Relaxed structures: HfZrCN

One point defect at a time was put into HfZrCN: N-on-C antisite; Zr vacancy. The perfect cell has 28 atoms. Its lattice was held, and the atoms relaxed.

A neutral N-on-C antisite in HfZrCN (R3m), 28-atom cell, relaxed in PBEsol (VASP):
{"group": "R3", "cell": {"a": 8.575, "c": 15.886}, "sites": [["C", "9b", 0.0485, 0.2394, 0.3437], ["C", "9b", 0.1424, 0.7152, 0.6768], ["Hf", "3a", 0, 0, 0.9297], ["Hf", "9b", 0.0474, 0.2393, 0.5958], ["Hf", "9b", 0.1429, 0.7145, 0.9293], ["N", "3a", 0, 0, 0.1805], ["N", "3a", 0, 0, 0.6756], ["N", "9b", 0.0463, 0.2378, 0.8472], ["N", "9b", 0.1422, 0.7129, 0.1807], ["Zr", "3a", 0, 0, 0.4273], ["Zr", "9b", 0.0479, 0.2383, 0.0943], ["Zr", "9b", 0.1416, 0.7138, 0.4279]]}

A neutral Zr vacancy in HfZrCN (R3m), 28-atom cell, relaxed in PBEsol (VASP):
{"group": "R3", "cell": {"a": 8.575, "c": 15.886}, "sites": [["C", "3a", 0, 0, 0.2476], ["C", "9b", 0.0504, 0.2494, 0.9133], ["C", "9b", 0.1413, 0.7119, 0.249], ["Hf", "3a", 0, 0, 0.5003], ["Hf", "9b", 0.0485, 0.2335, 0.1631], ["Hf", "9b", 0.1476, 0.7144, 0.5037], ["N", "3a", 0, 0, 0.7541], ["N", "9b", 0.044, 0.2374, 0.4173], ["N", "9b", 0.1316, 0.7167, 0.7556], ["Zr", "9b", 0.0503, 0.2448, 0.6657], ["Zr", "9b", 0.1401, 0.7172, 0.9987]]}
